W4Mo2Ir3Ag3 (Pm)

The starting structure is that of WIr (Pmma), with 1/2 of the Ir replaced by Ag and 1/3 of the W replaced by Mo in one ordered arrangement.

Structure relaxed by r2SCAN in the program VASP. Also run on that structure: optB88-vdW (Quantum ESPRESSO). Relaxed separately: PBEsol (VASP) and the machine-learned potential PET-OMAD-S.

Computing times, on virtual CPUs of a shared Intel Xeon server
Method | k-points | One run
r2SCAN (VASP) | 6×7×4 | not given
r2SCAN (GPAW) | 6×7×4 | 8.7 min on 8 CPUs
PBEsol (VASP) | 6×7×4 | not given
optB88-vdW (Quantum ESPRESSO) | 6×7×4 | not given
rSCAN (VASP) | 6×7×4 | not given
PET-OMAD-S | n/a | under 1 s on 1 CPU
One run is the wall time to compute the 12-atom cell from scratch, at fixed geometry with those k-points, plus any analysis of its bands, orbitals and charges, which differs between methods.

The density of states is a broadened average over interpolated bands, and can be 20% or more from the value at the Fermi level itself.

The crystal is monoclinic, Pm (No. 6), with a = 4.943 Å, b = 4.509 Å, c = 8.318 Å, β = 90.0°. Its sites are Mo 1b (0.164, 1/2, 0.000), 1b (0.163, 1/2, 0.675); Ag 1a (0.344, 0, 0.500), 1b (0.661, 1/2, 0.502), 1b (0.657, 1/2, 0.165); W 1a (0.830, 0, 0.994), 1a (0.842, 0, 0.675), 1a (0.847, 0, 0.328), 1b (0.158, 1/2, 0.326); Ir 1a (0.330, 0, 0.835), 1b (0.670, 1/2, 0.833), 1a (0.333, 0, 0.167).

At 0 K, PET-OMAD-S finds no imaginary vibration in a supercell of 48 atoms. In r2SCAN it is unstable against its elements.

Method | Formation energy (eV/atom) | Volume per atom (Å³) | Bulk modulus (GPa) | Density of states within 0.4 eV of E_F (states/eV per atom)
r2SCAN | 0.252 | 15.45 | n/a | 0.61
PBEsol | 0.195 | 15.15 | n/a | 0.64
PET-OMAD-S | 0.213 | 15.14 | 268 | n/a
optB88-vdW | n/a | n/a | n/a | 0.67

It has no band gap in r2SCAN, and the states at the Fermi level are mainly W d, Ir d and Mo d.